Relaxed structures: HfSn

Films of HfSn with (11-20) faces were cut to different thicknesses. Each has the bulk's composition, and bare surfaces. The in-plane lattice was held at the bulk's, and all atoms relaxed.

The (11-20) surface of HfSn (R-3m), 6.4 Å film, relaxed in PBEsol (VASP):
8
Lattice="5.2325 0 0 -1.9463 5.1733 0 0 0 17.7868" pbc="T T F"
Sn 2.616 0 6.515
Hf -0.973 2.587 6.798
Sn 1.643 2.587 8.022
Hf 0 0 8.076
Hf -0.973 2.587 9.711
Sn 2.616 0 9.765
Hf 0 0 10.989
Sn 1.643 2.587 11.272

The (11-20) surface of HfSn (R-3m), 8.0 Å film, relaxed in PBEsol (VASP):
10
Lattice="5.2325 0 0 -1.9463 5.1733 0 0 0 19.3825" pbc="T T F"
Sn 2.616 0 6.439
Hf -0.973 2.587 6.777
Sn 1.643 2.587 7.93
Hf 0 0 8.144
Sn 2.616 0 9.691
Hf -0.973 2.587 9.691
Hf 0 0 11.238
Sn 1.643 2.587 11.452
Hf -0.973 2.587 12.606
Sn 2.616 0 12.943

The (11-20) surface of HfSn (R-3m), 9.6 Å film, relaxed in PBEsol (VASP):
12
Lattice="5.2325 0 0 -1.9463 5.1733 0 0 0 20.9781" pbc="T T F"
Sn 2.616 0 6.458
Hf -0.973 2.587 6.814
Sn 1.643 2.587 7.98
Hf 0 0 8.164
Sn 2.616 0 9.634
Hf -0.973 2.587 9.74
Hf 0 0 11.238
Sn 1.643 2.587 11.344
Hf -0.973 2.587 12.814
Sn 2.616 0 12.998
Hf 0 0 14.164
Sn 1.643 2.587 14.52

The (11-20) surface of HfSn (R-3m), 11.2 Å film, relaxed in PBEsol (VASP):
14
Lattice="5.2325 0 0 -1.9463 5.1733 0 0 0 22.5737" pbc="T T F"
Sn 2.616 0 6.438
Hf -0.973 2.587 6.785
Sn 1.643 2.587 7.963
Hf 0 0 8.145
Sn 2.616 0 9.642
Hf -0.973 2.587 9.723
Hf 0 0 11.287
Sn 1.643 2.587 11.287
Sn 2.616 0 12.932
Hf -0.973 2.587 12.851
Hf 0 0 14.429
Sn 1.643 2.587 14.61
Hf -0.973 2.587 15.789
Sn 2.616 0 16.136
